BaPbF4 (P4/mmm)

This crystal was built from CaGeF4 (Amm2) by replacing Ca by Ba, then replacing Ge by Pb.

Method
We optimised the atoms and lattice with plane-wave r2SCAN in our DFT code, keeping the symmetry. We then ran the hybrid HSE06 (VASP) on the result. For comparison we relaxed it with PBEsol (our DFT code).

Computing times, on virtual CPUs of a shared AMD EPYC server
Method | k-points | One run
r2SCAN (our DFT code) | 5×6×6 | 37 s on 1 CPU
PBEsol (our DFT code) | 5×6×6 | 22 s on 1 CPU
r2SCAN+rVV10 (our DFT code) | 5×6×6 | 17 s on 1 CPU
DD-r2SCANH (VASP) | 3×4×4 | not given
HSE06 (VASP) | 3×4×4 | not given
RPA@r2SCAN (VASP) | n/a | not given
HSE06+BSE (VASP) | 4×6×6 | not given
One run is the wall time to compute the 6-atom cell from scratch, at fixed geometry with those k-points, plus any analysis of its bands, orbitals and charges, which differs between methods. One run of DD-r2SCANH (VASP) leaves out the run for its permittivity. Semilocal runs correct the energies, forces and stresses of HSE06 (VASP) for a coarse k-mesh, and a single run's time leaves them out. The time of a method with +BSE in its name includes its semilocal bands and screening, but not the run whose gap it borrows. The RPA's time for a cell covers about twenty starts of its program, on the primitive cell and several k-meshes, which count as one run.

Spin-orbit coupling is left out of the properties listed below, though the crystal holds Pb. A static permittivity above about 25 can be sensitive to the pseudopotential for Ba. Programs then differ by 10 to 40%, and two that agree can share an error. The HSE06 k-mesh is coarse, which can put its gap about 0.05 eV off.

Properties
Property | Method and value
Band gap (eV) | r2SCAN gives 4.44, HSE06 gives 5.33, PBEsol gives 3.95
Formation energy (eV/atom) | r2SCAN gives −3.366, PBEsol gives −3.119
Volume per atom (Å³) | r2SCAN gives 18.51, PBEsol gives 18.15
Mean static permittivity | PBEsol gives 35.0
Bulk modulus (GPa) | PBEsol gives 69
Harmonic-mean electron mass (m_e) | r2SCAN gives 0.528, HSE06 gives 0.522, PBEsol gives 0.517

In r2SCAN the gap is indirect; the valence edge is mainly F p and Pb s; the conduction edge is mainly Pb p. In VASP, PBEsol gives a mean static permittivity of 30.3 (while in our DFT code it gives 35.0). The hybrid DD-r2SCANH in the program VASP disagrees on the band gap, giving 7.21 eV. Excitons were added by the Bethe-Salpeter equation (HSE06+BSE, in VASP), on PBEsol bands moved rigidly to the gap of HSE06. In tests, such excitons' binding energies lay up to 35% above those of published calculations. The ions are held still. In a polar crystal their screening weakens the real binding, at times severalfold if it is well under 1 eV. The equation's k-mesh and limited bands can put its refractive index 5% off, or 10% near the absorption edge. HSE06's gap is often 1 to 3 eV too narrow in a wide-gap crystal, and about 1 eV in a thin film, which puts the excitons too low by as much, and an index up to 15% too high. In HSE06+BSE, the lowest direct exciton's binding energy is 0.90 eV, the lowest bright exciton's energy is 5.27 eV and the mean refractive index at 589 nm is 1.84. The binding energy counts from the smallest direct gap, and that exciton is bright.

Stability
At 0 K, r2SCAN finds no imaginary vibration at the zone centre. The RPA's numerical error is about 5 meV per atom in a crystal with a clear gap and 15 in one without, or at times three times that, so it doesn't resolve smaller differences. In RPA@r2SCAN (VASP), at the r2SCAN geometry, this crystal's formation energy from the elements is −3.277 eV/atom.

Structure
Tetragonal, P4/mmm (No. 123), with a = 4.283 Å, c = 6.055 Å
F 4i (0, 1/2, 0.260)
Ba 1a (0, 0, 0)
Pb 1d (1/2, 1/2, 1/2)

Ba has 8 F at 2.66 Å; Pb has 8 F at 2.59 Å.